Relaxed structures: Pt2NiAl3

Hydrostatic pressure was applied to Pt2NiAl3. The atoms and the lattice relaxed at each pressure.

Pt2NiAl3 (P-4m2), relaxed in PBEsol (VASP):
{"group": "P-4m2", "cell": {"a": 4.056, "c": 5.964}, "sites": [["Al", "1a", 0, 0, 0], ["Al", "1b", 0.5, 0.5, 0], ["Al", "1d", 0, 0, 0.5], ["Ni", "1c", 0.5, 0.5, 0.5], ["Pt", "2g", 0, 0.5, 0.2487]]}

Pt2NiAl3 (P-4m2), relaxed in WC (SIESTA):
{"group": "P-4m2", "cell": {"a": 4.083, "c": 5.986}, "sites": [["Al", "1a", 0, 0, 0], ["Al", "1b", 0.5, 0.5, 0], ["Al", "1d", 0, 0, 0.5], ["Ni", "1c", 0.5, 0.5, 0.5], ["Pt", "2g", 0, 0.5, 0.2493]]}

Pt2NiAl3 (P-4m2), at 4 GPa, relaxed in r2SCAN (VASP):
{"group": "P-4m2", "cell": {"a": 4.028, "c": 5.93}, "sites": [["Al", "1a", 0, 0, 0], ["Al", "1b", 0.5, 0.5, 0], ["Al", "1d", 0, 0, 0.5], ["Ni", "1c", 0.5, 0.5, 0.5], ["Pt", "2g", 0, 0.5, 0.2487]]}

Pt2NiAl3 (P-4m2), at 4 GPa, relaxed in PBEsol (VASP):
{"group": "P-4m2", "cell": {"a": 4.018, "c": 5.923}, "sites": [["Al", "1a", 0, 0, 0], ["Al", "1b", 0.5, 0.5, 0], ["Al", "1d", 0, 0, 0.5], ["Ni", "1c", 0.5, 0.5, 0.5], ["Pt", "2g", 0, 0.5, 0.249]]}

Pt2NiAl3 (P-4m2), at 4 GPa, relaxed in WC (SIESTA):
{"group": "P-4m2", "cell": {"a": 4.041, "c": 5.95}, "sites": [["Al", "1a", 0, 0, 0], ["Al", "1b", 0.5, 0.5, 0], ["Al", "1d", 0, 0, 0.5], ["Ni", "1c", 0.5, 0.5, 0.5], ["Pt", "2g", 0, 0.5, 0.2496]]}

Pt2NiAl3 (P-4m2), at 8 GPa, relaxed in r2SCAN (VASP):
{"group": "P-4m2", "cell": {"a": 3.995, "c": 5.891}, "sites": [["Al", "1a", 0, 0, 0], ["Al", "1b", 0.5, 0.5, 0], ["Al", "1d", 0, 0, 0.5], ["Ni", "1c", 0.5, 0.5, 0.5], ["Pt", "2g", 0, 0.5, 0.2489]]}

Pt2NiAl3 (P-4m2), at 8 GPa, relaxed in PBEsol (VASP):
{"group": "P-4m2", "cell": {"a": 3.983, "c": 5.89}, "sites": [["Al", "1a", 0, 0, 0], ["Al", "1b", 0.5, 0.5, 0], ["Al", "1d", 0, 0, 0.5], ["Ni", "1c", 0.5, 0.5, 0.5], ["Pt", "2g", 0, 0.5, 0.2492]]}

Pt2NiAl3 (P-4m2), at 8 GPa, relaxed in WC (SIESTA):
{"group": "P-4m2", "cell": {"a": 4.003, "c": 5.914}, "sites": [["Al", "1a", 0, 0, 0], ["Al", "1b", 0.5, 0.5, 0], ["Al", "1d", 0, 0, 0.5], ["Ni", "1c", 0.5, 0.5, 0.5], ["Pt", "2g", 0, 0.5, 0.2498]]}

Pt2NiAl3 (P-4m2), at 12 GPa, relaxed in r2SCAN (VASP):
{"group": "P-4m2", "cell": {"a": 3.965, "c": 5.86}, "sites": [["Al", "1a", 0, 0, 0], ["Al", "1b", 0.5, 0.5, 0], ["Al", "1d", 0, 0, 0.5], ["Ni", "1c", 0.5, 0.5, 0.5], ["Pt", "2g", 0, 0.5, 0.2491]]}

Pt2NiAl3 (P-4m2), at 12 GPa, relaxed in PBEsol (VASP):
{"group": "P-4m2", "cell": {"a": 3.952, "c": 5.859}, "sites": [["Al", "1a", 0, 0, 0], ["Al", "1b", 0.5, 0.5, 0], ["Al", "1d", 0, 0, 0.5], ["Ni", "1c", 0.5, 0.5, 0.5], ["Pt", "2g", 0, 0.5, 0.2493]]}

Pt2NiAl3 (P-4m2), at 12 GPa, relaxed in WC (SIESTA):
{"group": "P-4m2", "cell": {"a": 3.966, "c": 5.896}, "sites": [["Al", "1a", 0, 0, 0], ["Al", "1b", 0.5, 0.5, 0], ["Al", "1d", 0, 0, 0.5], ["Ni", "1c", 0.5, 0.5, 0.5], ["Pt", "2g", 0, 0.5, 0.2497]]}

Pt2NiAl3 (P-4m2), at 16 GPa, relaxed in r2SCAN (VASP):
{"group": "P-4m2", "cell": {"a": 3.936, "c": 5.832}, "sites": [["Al", "1a", 0, 0, 0], ["Al", "1b", 0.5, 0.5, 0], ["Al", "1d", 0, 0, 0.5], ["Ni", "1c", 0.5, 0.5, 0.5], ["Pt", "2g", 0, 0.5, 0.2492]]}

Pt2NiAl3 (P-4m2), at 16 GPa, relaxed in PBEsol (VASP):
{"group": "P-4m2", "cell": {"a": 3.923, "c": 5.834}, "sites": [["Al", "1a", 0, 0, 0], ["Al", "1b", 0.5, 0.5, 0], ["Al", "1d", 0, 0, 0.5], ["Ni", "1c", 0.5, 0.5, 0.5], ["Pt", "2g", 0, 0.5, 0.2494]]}

Pt2NiAl3 (P-4m2), at 16 GPa, relaxed in WC (SIESTA):
{"group": "P-4m2", "cell": {"a": 3.934, "c": 5.872}, "sites": [["Al", "1a", 0, 0, 0], ["Al", "1b", 0.5, 0.5, 0], ["Al", "1d", 0, 0, 0.5], ["Ni", "1c", 0.5, 0.5, 0.5], ["Pt", "2g", 0, 0.5, 0.2496]]}
